Relaxed structures: Se

The amount of Mo in Se was varied, by putting it in place of one Se atom in cells of 54, 27 and 18 atoms. In each cell the atoms and the lattice relaxed.

Se (P3121), relaxed in BEEF-vdW (VASP) (doubtful: it relaxed to a cell whose proportions differ from the given one's by over 8%):
{"group": "P3_121", "cell": {"a": 4.652, "c": 5.047}, "sites": [["Se", "3a", 0, 0.2134, "2/3"]]}

Mo substituting for Se in Se (P3121), 1.85% Mo, spin-polarized, relaxed in r2SCAN+rVV10 (our DFT code):
54
Lattice="6.2747 11.2122 0.1359 6.2747 -11.2122 -0.1359 0 -7.6063 -10.2117" pbc="T T T"
Se 9.901 -12.318 -10.256
Se 3.594 -8.363 -10.155
Se 9.96 -4.686 -10.159
Se 7.992 -8.494 -10.117
Se 5.756 -4.683 -10.13
Se 6.199 2.758 -10.074
Se 1.483 -5.287 -9.714
Se 5.101 -14.97 -8.612
Se 7.253 -11.387 -8.551
Se 2.972 -11.212 -8.642
Mo 1.435 -7.584 -8.525
Se 5.186 -7.584 -8.525
Se 9.506 -7.584 -8.525
Se 7.253 -3.782 -8.499
Se 2.972 -3.957 -8.407
Se 5.101 -0.199 -8.438
Se 7.757 1.331 -7.2
Se 5.756 -10.486 -6.92
Se 3.594 -6.806 -6.895
Se 7.992 -6.675 -6.933
Se 9.901 -2.85 -6.794
Se 3.685 0.73 -6.755
Se 1.597 -3.046 -6.714
Se 5.823 -3 -6.733
Se 6.199 4.497 -6.704
Se 5.727 -12.143 -5.209
Se 3.512 -8.586 -5.199
Se 7.848 -8.356 -5.243
Se 9.998 -4.603 -5.156
Se 5.97 -4.692 -5.09
Se 1.697 -4.724 -5.017
Se 3.654 -0.902 -5.002
Se 5.802 2.805 -5.012
Se 7.667 -1.324 -4.693
Se 7.183 -11.189 -3.567
Se 4.997 -7.641 -3.565
Se 9.169 -7.406 -3.507
Se 3.182 -3.781 -3.419
Se 7.563 -3.781 -3.419
Se 11.431 -3.781 -3.419
Se 9.169 -0.156 -3.331
Se 4.997 0.078 -3.273
Se 7.183 3.627 -3.271
Se 7.667 -6.239 -2.145
Se 5.802 -10.368 -1.826
Se 3.654 -6.661 -1.836
Se 1.697 -2.838 -1.821
Se 9.998 -2.96 -1.682
Se 5.97 -2.87 -1.748
Se 7.848 0.793 -1.595
Se 3.512 1.023 -1.639
Se 5.727 4.581 -1.629
Se 5.823 -4.563 -0.105
Se 7.871 6.695 0.012

Mo substituting for Se in Se (P3121), 1.85% Mo, spin-polarized, relaxed in rVV10 (our DFT code):
54
Lattice="6.229 11.0436 0.099 6.229 -11.0436 -0.099 0 -7.4554 -10.45" pbc="T T T"
Se 3.58 -8.266 -10.376
Se 7.857 -8.344 -10.39
Se 5.689 -4.627 -10.397
Se 9.889 -4.623 -10.411
Se 6.059 2.77 -10.315
Se 1.488 -5.149 -9.979
Se 5.131 -14.731 -8.773
Se 3.037 -11.07 -8.825
Se 7.242 -11.162 -8.731
Mo 1.381 -7.44 -8.719
Se 5.241 -7.44 -8.719
Se 9.414 -7.44 -8.719
Se 7.242 -3.717 -8.708
Se 5.131 -0.149 -8.666
Se 3.037 -3.81 -8.613
Se 7.717 1.312 -7.361
Se 3.58 -6.614 -7.062
Se 5.689 -10.252 -7.042
Se 7.857 -6.536 -7.049
Se 1.567 -2.876 -6.898
Se 5.755 -2.839 -6.928
Se 9.807 -2.756 -6.943
Se 3.66 0.787 -6.929
Se 6.059 4.438 -6.926
Se 5.667 -11.986 -5.295
Se 3.511 -8.443 -5.299
Se 7.773 -8.303 -5.329
Se 9.899 -4.564 -5.265
Se 1.617 -4.644 -5.18
Se 5.805 -4.613 -5.249
Se 3.628 -0.927 -5.148
Se 5.733 2.684 -5.127
Se 7.652 -1.24 -4.862
Se 7.184 -11.024 -3.595
Se 5.06 -7.464 -3.616
Se 9.201 -7.338 -3.572
Se 3.139 -3.712 -3.494
Se 7.448 -3.712 -3.494
Se 11.397 -3.712 -3.494
Se 9.201 -0.086 -3.417
Se 5.06 0.04 -3.373
Se 7.184 3.599 -3.393
Se 7.652 -6.184 -2.127
Se 5.733 -10.108 -1.861
Se 3.628 -6.498 -1.841
Se 1.617 -2.78 -1.808
Se 9.899 -2.861 -1.724
Se 5.805 -2.811 -1.74
Se 7.773 0.878 -1.66
Se 3.511 1.018 -1.69
Se 5.667 4.561 -1.694
Se 5.755 -4.585 -0.06
Se 9.807 -4.668 -0.046
Se 7.796 6.495 0.008

Mo substituting for Se in Se (P3121), 1.85% Mo, spin-polarized, relaxed in BEEF-vdW (VASP):
54
Lattice="6.7595 11.9536 0.1223 6.7595 -11.9536 -0.1223 0 -8.0964 -10.256" pbc="T T T"
Se 3.757 -8.866 -10.195
Se 6.255 -4.932 -10.165
Se 8.636 -9.039 -10.141
Se 3.965 -1.076 -10.142
Se 1.597 -5.759 -9.74
Se 5.44 -15.997 -8.667
Se 7.79 -12.109 -8.581
Se 3.12 -11.796 -8.636
Mo 1.535 -8.075 -8.56
Se 5.36 -8.075 -8.56
Se 10.159 -8.075 -8.56
Se 3.12 -4.355 -8.485
Se 7.79 -4.042 -8.539
Se 5.44 -0.154 -8.454
Se 8.356 1.562 -7.259
Se 6.255 -11.218 -6.956
Se 8.636 -7.111 -6.98
Se 3.757 -7.284 -6.925
Se 10.725 -3.12 -6.856
Se 1.757 -3.398 -6.782
Se 6.33 -3.291 -6.754
Se 3.988 0.758 -6.766
Se 6.815 4.794 -6.733
Se 6.222 -12.905 -5.252
Se 3.771 -9.065 -5.199
Se 8.475 -8.763 -5.235
Se 10.775 -4.868 -5.178
Se 6.531 -4.97 -5.084
Se 1.879 -5.023 -5.002
Se 3.948 -0.925 -5.03
Se 6.354 3.093 -5.019
Se 8.234 -1.504 -4.696
Se 7.73 -11.956 -3.618
Se 5.293 -8.09 -3.596
Se 9.771 -7.769 -3.474
Se 3.397 -4.027 -3.432
Se 8.158 -4.027 -3.432
Se 12.226 -4.027 -3.432
Se 9.771 -0.284 -3.391
Se 5.293 0.036 -3.269
Se 7.73 3.902 -3.247
Se 8.234 -6.55 -2.168
Se 1.879 -3.031 -1.863
Se 6.354 -11.147 -1.846
Se 3.948 -7.129 -1.834
Se 6.531 -3.084 -1.78
Se 10.775 -3.186 -1.686
Se 3.771 1.011 -1.665
Se 8.475 0.709 -1.629
Se 6.222 4.851 -1.613
Se 6.33 -4.763 -0.11
Se 10.747 3.142 0.024
Se 8.516 7.297 0.04
Se 6.815 11.06 0.113

Mo substituting for Se in Se (P3121), 3.7% Mo, spin-polarized, relaxed in r2SCAN+rVV10 (our DFT code):
27
Lattice="-5.9804 -3.7028 4.952 0 7.8631 5.271 -5.9804 3.7028 -4.952" pbc="T T T"
Se -6.018 4.666 -1.6
Se -2.549 2.896 0.097
Se -6.442 3.022 0.115
Se -4.512 6.883 0.257
Se -6.018 10.705 0.339
Se -10.649 2.351 0.578
Mo -10.46 0.051 1.686
Se -6.584 0.051 1.686
Se -3.106 0.051 1.686
Se -9.135 3.755 1.804
Se -1.177 3.865 1.793
Se -5.108 3.947 1.851
Se -7.157 7.802 1.898
Se -3.154 7.912 1.887
Se -4.669 9.316 3.113
Se -8.421 0.85 3.273
Se -4.53 0.89 3.305
Se -10.493 4.785 3.435
Se -6.562 4.854 3.489
Se -2.568 4.85 3.499
Se -8.53 8.771 3.594
Se -2.568 3.115 5.144
Se -6.562 3.111 5.154
Se -4.53 7.075 5.338
Se -8.421 7.115 5.371
Se -5.108 4.018 6.793
Se -6.442 4.942 8.529

Mo substituting for Se in Se (P3121), 3.7% Mo, spin-polarized, relaxed in rVV10 (our DFT code):
27
Lattice="-6.0109 -3.6789 5.0877 0 7.703 5.3336 -6.0109 3.6789 -5.0877" pbc="T T T"
Se -6.138 4.619 -1.696
Se -2.571 2.831 0.065
Se -6.513 2.917 0.114
Se -4.553 6.707 0.184
Se -6.138 10.519 0.301
Se -10.711 2.343 0.544
Mo -10.57 0.038 1.723
Se -6.613 0.038 1.723
Se -3.016 0.038 1.723
Se -9.108 3.745 1.829
Se -1.133 3.819 1.788
Se -5.097 3.893 1.848
Se -7.144 7.639 1.904
Se -3.097 7.714 1.863
Se -4.7 9.116 3.148
Se -8.51 0.883 3.324
Se -4.507 0.923 3.362
Se -10.564 4.751 3.508
Se -6.592 4.814 3.544
Se -2.61 4.793 3.56
Se -8.582 8.627 3.627
Se -6.592 2.966 5.236
Se -2.61 2.987 5.22
Se -4.507 6.856 5.418
Se -8.51 6.897 5.456
Se -5.097 3.886 6.932
Se -6.513 4.862 8.666

Mo substituting for Se in Se (P3121), 3.7% Mo, spin-polarized, relaxed in BEEF-vdW (VASP):
27
Lattice="-6.3733 -3.9474 4.9873 0 8.4337 5.3469 -6.3733 3.9474 -4.9873" pbc="T T T"
Se -6.181 4.945 -1.578
Se -2.698 3.074 0.143
Se -6.741 3.282 0.121
Se -4.771 7.492 0.356
Se -6.181 11.504 0.355
Se -11.384 2.385 0.641
Mo -11.03 0.06 1.702
Se -7.089 0.06 1.702
Se -3.57 0.06 1.702
Se -9.821 3.812 1.843
Se -1.292 4.056 1.821
Se -5.469 4.208 1.927
Se -7.665 8.445 1.943
Se -3.448 8.689 1.922
Se -5.011 10.116 3.124
Se -8.966 0.808 3.326
Se -4.988 0.816 3.387
Se -11.144 5.009 3.409
Se -7.023 5.119 3.514
Se -2.675 5.11 3.511
Se -9.071 9.427 3.622
Se -7.023 3.434 5.237
Se -2.675 3.443 5.241
Se -8.966 7.745 5.425
Se -4.988 7.738 5.365
Se -5.469 4.346 6.824
Se -6.741 5.272 8.631

Mo substituting for Se in Se (P3121), 5.56% Mo, spin-polarized, relaxed in r2SCAN+rVV10 (our DFT code):
18
Lattice="0 7.4504 0.1821 -6.033 -3.7252 -0.0911 0 0.2635 10.0302" pbc="T T T"
Se -2.552 2.869 0.158
Se -0.203 6.677 0.212
Se -4.58 -1.372 0.413
Se -3.098 0.044 1.672
Mo -4.588 3.769 1.763
Se -0.931 3.769 1.763
Se -4.58 1.459 2.931
Se -0.203 0.861 3.313
Se -2.552 4.669 3.368
Se -2.597 2.904 5.088
Se -0.432 6.668 5.206
Se -4.719 -1.106 5.265
Se -3.348 0.176 6.687
Se -4.939 3.901 6.778
Se -1.192 3.901 6.778
Se -4.719 1.457 8.108
Se -0.432 1.134 8.35
Se -2.597 4.898 8.468

Mo substituting for Se in Se (P3121), 5.56% Mo, spin-polarized, relaxed in rVV10 (our DFT code):
18
Lattice="0 7.4207 0.1551 -6.0433 -3.7103 -0.0775 0 0.2203 10.2652" pbc="T T T"
Se -2.592 2.816 0.16
Se -0.251 6.626 0.218
Se -4.595 -1.388 0.409
Se -3.02 0.037 1.711
Mo -4.636 3.747 1.788
Se -0.887 3.747 1.788
Se -4.595 1.462 3.012
Se -0.251 0.868 3.358
Se -2.592 4.678 3.417
Se -2.613 2.85 5.2
Se -0.5 6.567 5.287
Se -4.699 -1.103 5.361
Se -3.235 0.147 6.843
Se -4.955 3.857 6.921
Se -1.116 3.857 6.921
Se -4.699 1.397 8.326
Se -0.5 1.147 8.555
Se -2.613 4.864 8.642

Mo substituting for Se in Se (P3121), 5.56% Mo, spin-polarized, relaxed in LDA (GPAW) (doubtful):
18
Lattice="0 6.9983 0.2172 -5.6373 -3.4992 -0.1086 0 0.2955 9.9962" pbc="T T T"
Se -2.453 2.651 0.237
Se -4.237 -1.256 0.408
Se -0.349 6.196 0.352
Se -2.466 0.049 1.666
Mo -4.219 3.548 1.775
Se -0.492 3.548 1.775
Se -4.237 1.355 2.924
Se -0.349 0.901 3.197
Se -2.453 4.446 3.312
Se -2.531 2.694 5.121
Se -4.486 -0.955 5.184
Se -0.645 6.183 5.216
Se -2.907 0.197 6.664
Se -4.663 3.696 6.773
Se -0.95 3.696 6.773
Se -4.486 1.349 8.144
Se -0.645 1.21 8.329
Se -2.531 4.699 8.424

Mo substituting for Se in Se (P3121), 5.56% Mo, spin-polarized, relaxed in BEEF-vdW (VASP):
18
Lattice="0 7.6709 0.1703 -6.3677 -3.8355 -0.0852 0 0.2504 10.2311" pbc="T T T"
Se -2.747 2.985 0.167
Se -0.06 6.863 0.198
Se -4.889 -1.452 0.488
Se -3.399 0.042 1.705
Mo -4.849 3.877 1.79
Se -1.128 3.877 1.79
Se -4.889 1.535 2.922
Se -0.06 0.892 3.383
Se -2.747 4.769 3.414
Se -2.731 3.005 5.198
Se -0.384 6.9 5.299
Se -4.926 -1.125 5.395
Se -3.551 0.167 6.821
Se -5.228 4.002 6.906
Se -1.311 4.002 6.906
Se -4.926 1.459 8.246
Se -0.384 1.105 8.513
Se -2.731 5 8.614
